Relaxed structures: NaLuS2

In NaLuS2, every S atom was replaced by O or Se. Each began in the structure of NaLuS2, and the atoms and the lattice relaxed within its symmetry.

NaLuS2 (R-3m), relaxed in optB88-vdW (VASP):
{"group": "R-3m", "cell": {"a": 3.889, "c": 19.787}, "sites": [["Lu", "3b", 0, 0, 0.5], ["Na", "3a", 0, 0, 0], ["S", "6c", 0, 0, 0.2421]]}

NaLuSe2 (R-3m), relaxed in PBE (our DFT code):
{"group": "R-3m", "cell": {"a": 4.069, "c": 21.004}, "sites": [["Lu", "3b", 0, 0, 0.5], ["Na", "3a", 0, 0, 0], ["Se", "6c", 0, 0, 0.2419]]}

NaLuSe2 (R-3m), relaxed in optB88-vdW (VASP):
{"group": "R-3m", "cell": {"a": 4.055, "c": 20.753}, "sites": [["Lu", "3b", 0, 0, 0.5], ["Na", "3a", 0, 0, 0], ["Se", "6c", 0, 0, 0.243]]}

NaLuSe2 (R-3m), held on the lattice of NaLuS2, relaxed in PBE (our DFT code):
{"group": "R-3m", "cell": {"a": 3.904, "c": 20.03}, "sites": [["Lu", "3b", 0, 0, 0.5], ["Na", "3a", 0, 0, 0], ["Se", "6c", 0, 0, 0.246]]}

NaLuSe2 (R-3m), held on the lattice of NaLuS2, relaxed in r2SCAN (our DFT code):
{"group": "R-3m", "cell": {"a": 3.885, "c": 19.823}, "sites": [["Lu", "3b", 0, 0, 0.5], ["Na", "3a", 0, 0, 0], ["Se", "6c", 0, 0, 0.2463]]}
